Relaxed structures: CuGaSn2O6

In CuGaSn2O6, every Cu atom was replaced by Li, Ag or In. Each began in the structure of CuGaSn2O6, and the atoms and the lattice relaxed within its symmetry.

CuGaSn2O6 (R3), relaxed in PBE (VASP):
{"group": "R3", "cell": {"a": 5.391, "c": 14.141}, "sites": [["Cu", "3a", 0, 0, 0.6076], ["Ga", "3a", 0, 0, 0.3589], ["O", "9b", 0.0215, 0.3378, 0.4241], ["O", "9b", 0.0568, 0.6912, 0.9209], ["Sn", "3a", 0, 0, 0.1488], ["Sn", "3a", 0, 0, 0.8497]]}

AgGaSn2O6 (R3), relaxed in PBE (VASP):
{"group": "R3", "cell": {"a": 5.485, "c": 14.235}, "sites": [["Ag", "3a", 0, 0, 0.612], ["Ga", "3a", 0, 0, 0.3577], ["O", "9b", 0.0026, 0.3547, 0.0919], ["O", "9b", 0.0904, 0.7279, 0.9195], ["Sn", "3a", 0, 0, 0.1488], ["Sn", "3a", 0, 0, 0.8473]]}

InGaSn2O6 (R3), relaxed in PBE (VASP):
{"group": "R3", "cell": {"a": 5.576, "c": 14.626}, "sites": [["Ga", "3a", 0, 0, 0.6504], ["In", "3a", 0, 0, 0.3461], ["O", "9b", 0.0075, 0.3344, 0.5928], ["O", "9b", 0.0849, 0.7086, 0.4159], ["Sn", "3a", 0, 0, 0.1209], ["Sn", "3a", 0, 0, 0.8565]]}
